Relaxed structures: Bi2Sb2SeTe5

One point defect at a time was put into a sheet of Bi2Sb2SeTe5: Te-on-Sb antisite (next to 6 Te); Bi vacancy (next to 2 Se and 4 Te); Te vacancy (site 3 of 5). The perfect cell has 20 atoms. Its lattice was held, and the atoms relaxed.

A sheet of Bi2Sb2SeTe5, relaxed in PBEsol (GPAW):
20
Lattice="4.242 7.3662 0 -8.4839 0 0 0 0 20.4467" pbc="T T F"
Te -6.363 1.309 6.548
Te -2.121 1.309 6.548
Te -4.242 4.827 6.502
Te 0 4.827 6.502
Bi -2.121 6.137 8.219
Bi 2.121 6.137 8.219
Sb -4.242 2.457 8.292
Sb 0 2.457 8.292
Te -2.121 3.684 10.249
Te 2.121 3.684 10.249
Te -4.242 0.005 10.291
Te 0 0.005 10.291
Bi -6.363 1.273 12.299
Bi -2.121 1.273 12.299
Sb -4.242 4.856 12.273
Sb 0 4.856 12.273
Se -4.242 2.559 13.771
Se 0 2.559 13.771
Te -2.121 6.042 13.972
Te 2.121 6.042 13.972

A neutral Te-on-Sb antisite (next to 6 Te) in a sheet of Bi2Sb2SeTe5, 20-atom cell, spin-polarized, relaxed in PBEsol (GPAW):
20
Lattice="4.242 7.3662 0 -8.4839 0 0 0 0 20.4467" pbc="T T F"
Te -6.03 1.215 6.505
Te -2.453 1.215 6.505
Te 0 4.85 6.474
Te -4.242 4.844 6.575
Te 0 2.379 7.911
Bi -2.113 6.126 8.306
Bi 2.113 6.126 8.306
Sb -4.242 2.508 8.451
Te 0 0.062 10.238
Te -4.242 0.023 10.347
Te -2.066 3.673 10.255
Te 2.066 3.673 10.255
Sb -4.242 4.863 12.15
Sb 0 4.89 12.349
Bi -6.358 1.286 12.357
Bi -2.126 1.286 12.357
Se -4.242 2.601 13.754
Se 0 2.566 13.808
Te -2.138 6.055 13.965
Te 2.138 6.055 13.965

A neutral Bi vacancy (next to 2 Se and 4 Te) in a sheet of Bi2Sb2SeTe5, 20-atom cell, relaxed in PBEsol (GPAW):
19
Lattice="4.242 7.3662 0 -8.4839 0 0 0 0 20.4467" pbc="T T F"
Te -2.121 1.185 6.545
Te -6.363 1.22 6.588
Te -4.189 4.866 6.656
Te -0.053 4.866 6.656
Sb -4.195 2.359 8.248
Sb -0.047 2.359 8.248
Bi 2.121 5.979 8.42
Bi -2.121 6.131 8.453
Te -6.363 3.466 10.294
Te -2.121 3.572 10.285
Te -4.235 0.09 10.409
Te -0.007 0.09 10.409
Sb -4.331 4.64 12.261
Sb 0.089 4.64 12.261
Te -2.121 6.978 12.385
Bi -2.121 1.35 12.613
Se -4.191 2.654 13.89
Se -0.051 2.654 13.89
Te 2.121 5.931 13.999

A neutral Te vacancy (site 3 of 5) in a sheet of Bi2Sb2SeTe5, 20-atom cell, spin-polarized, relaxed in PBEsol (GPAW):
19
Lattice="4.242 7.3662 0 -8.4839 0 0 0 0 20.4467" pbc="T T F"
Te -6.368 1.315 6.549
Te -2.116 1.315 6.549
Te -4.242 4.84 6.511
Te 0 4.838 6.811
Sb -4.242 2.466 8.283
Bi -2.228 6.222 8.308
Bi 2.228 6.222 8.308
Sb 0 2.335 8.378
Te -2.111 3.677 10.236
Te 2.111 3.677 10.236
Te -4.242 0.01 10.283
Bi -6.515 1.213 12.214
Bi -1.968 1.213 12.214
Sb 0 4.876 12.218
Sb -4.242 4.894 12.261
Se -4.242 2.516 13.518
Se 0 2.559 13.762
Te -2.133 6.05 13.951
Te 2.133 6.05 13.951
